Orthorhombic Ta2NbSnS8 from first principles

This crystal was modelled from Ta2WVS8 (Pmm2; itself made from WS2 by substitution) by replacing W by Nb, then replacing V by Sn.

Our DFT code relaxed the cell in r2SCAN+D3(BJ), with our DFT code's soft PAW datasets, plane waves to 500 eV, Gaussian smearing of 0.1 eV. A copy was also relaxed with the hybrid HSE06+D3(BJ) (our DFT code) and rVV10 (our DFT code).

Computing times, on virtual CPUs of a shared AMD EPYC server
Method | k-points | One run
r2SCAN+D3(BJ) (our DFT code) | 9×3×5 | 88 s on 1 CPU
rVV10 (our DFT code) | 9×3×5 | 53 s on 1 CPU
r2SCAN+rVV10 (our DFT code) | 9×3×5 | 75 s on 1 CPU
TM (VASP) | 9×3×5 | not given
HSE06+D3(BJ) (our DFT code) | 9×3×5 | 1.8 min on 4 CPUs
One run is the wall time to compute the 12-atom cell from scratch, at fixed geometry with those k-points, plus any analysis of its bands, orbitals and charges, which differs between methods.

The formation energy's elemental references include the S8 molecule. HSE06+D3(BJ) (our DFT code): In tests on layered crystals, this functional made a layer's own lattice about 1% too small, and put the layers about 3% too close. HSE06+D3(BJ) tends to make a metal's bands too wide and its moments too large, so a GGA is often nearer to measurement. The density of states is a broadened average over interpolated bands, and can be 20% or more from the value at the Fermi level itself.

The crystal is orthorhombic (Pmm2). Its primitive cell in POSCAR format:
Ta2NbSnS8
1.0
3.3952 0 0
0 12.2115 0
0 0 5.9249
S Sn Ta Nb
8 1 2 1
Direct
0.5 0.3717 0.8141
0.5 0.8766 0.1652
0.5 0.6283 0.8141
0.5 0.1234 0.1652
0 0.3692 0.3551
0 0.8733 0.6644
0 0.6308 0.3551
0 0.1267 0.6644
0.5 0.5 0.1685
0 0 0.3417
0 0.5 0.6686
0.5 0 0.8238

Property | Method and value
Formation energy (eV/atom) | r2SCAN+D3(BJ) gives −0.964, HSE06+D3(BJ) gives −0.954, rVV10 gives −0.864
Volume per atom (Å³) | r2SCAN+D3(BJ) gives 20.47, HSE06+D3(BJ) gives 19.16, rVV10 gives 21.19
Density of states within 0.4 eV of E_F (states/eV per atom) | r2SCAN+D3(BJ) gives 0.45, HSE06+D3(BJ) gives 0.35, rVV10 gives 0.54
Highest phonon at Γ (cm⁻¹) | r2SCAN+D3(BJ) gives 395, HSE06+D3(BJ) gives 412, rVV10 gives 371

It has no band gap in r2SCAN+D3(BJ), and the states at the Fermi level are mainly Ta d and Nb d. It has none in HSE06+D3(BJ) either.

At 0 K, r2SCAN+D3(BJ) finds a vibration that is very soft or unstable.